Crystal record: CsRbPdCl6 (F-43m)

CsRbPdCl6 was built from Cs2PdCl6 (Fm-3m) by replacing 50% of the Cs by Rb in an ordered pattern.

How was it computed?
PBEsol: plane-wave DFT (Quantum ESPRESSO), gave the structure
G0W0@PBEsol: many-body GW (VASP), at the PBEsol geometry
mBJ+SOC: DFT with a model potential (VASP), at the PBEsol geometry

Computing times, on virtual CPUs of a shared AMD EPYC server
Method | k-points | One run
PBEsol (Quantum ESPRESSO) | 4×4×4 | 3.7 min on 1 CPU
mBJ+SOC (VASP) | 4×4×4 | not given
HSE03 (VASP) | 2×2×2 | not given
G0W0@PBEsol (VASP) | 2×2×2 | not given
One run is the wall time to compute the 9-atom cell from scratch, at fixed geometry with those k-points, plus any analysis of its bands, orbitals and charges, which differs between methods.

The G0W0@PBEsol gap is rough, as its k-mesh is coarse.

Where are the atoms?
The crystal is cubic (F-43m). Its primitive cell in POSCAR format:
CsRbPdCl6
1.0
0 5.0092 5.0092
5.0092 0 5.0092
5.0092 5.0092 0
Cl Pd Rb Cs
6 1 1 1
Direct
0.7682 0.2318 0.2318
0.2318 0.7682 0.7682
0.2318 0.7682 0.2318
0.7682 0.2318 0.7682
0.2318 0.2318 0.7682
0.7682 0.7682 0.2318
0 0 0
0.25 0.25 0.25
0.75 0.75 0.75

Pd has 6 Cl at 2.32 Å.

What does the calculation predict?
Property | Method and value
Band gap (eV) | PBEsol gives 1.28, G0W0@PBEsol gives 3.50, mBJ+SOC gives 2.14
Formation energy (eV/atom) | PBEsol gives −1.272
Volume per atom (Å³) | PBEsol gives 27.93
Bulk modulus (GPa) | PBEsol gives 12
Harmonic-mean electron mass (m_e) | PBEsol gives 0.773
Shear modulus (GPa) | PBEsol gives 7

In PBEsol the gap is nearly direct; the valence edge is mainly Cl p; the conduction edge is mainly Cl p and Pd d. Local-orbital LDA in the program SIESTA disagrees on the volume per atom, giving 25.27 Å³.

What is known of its stability?
At 0 K, PBEsol finds no imaginary vibration at the zone centre.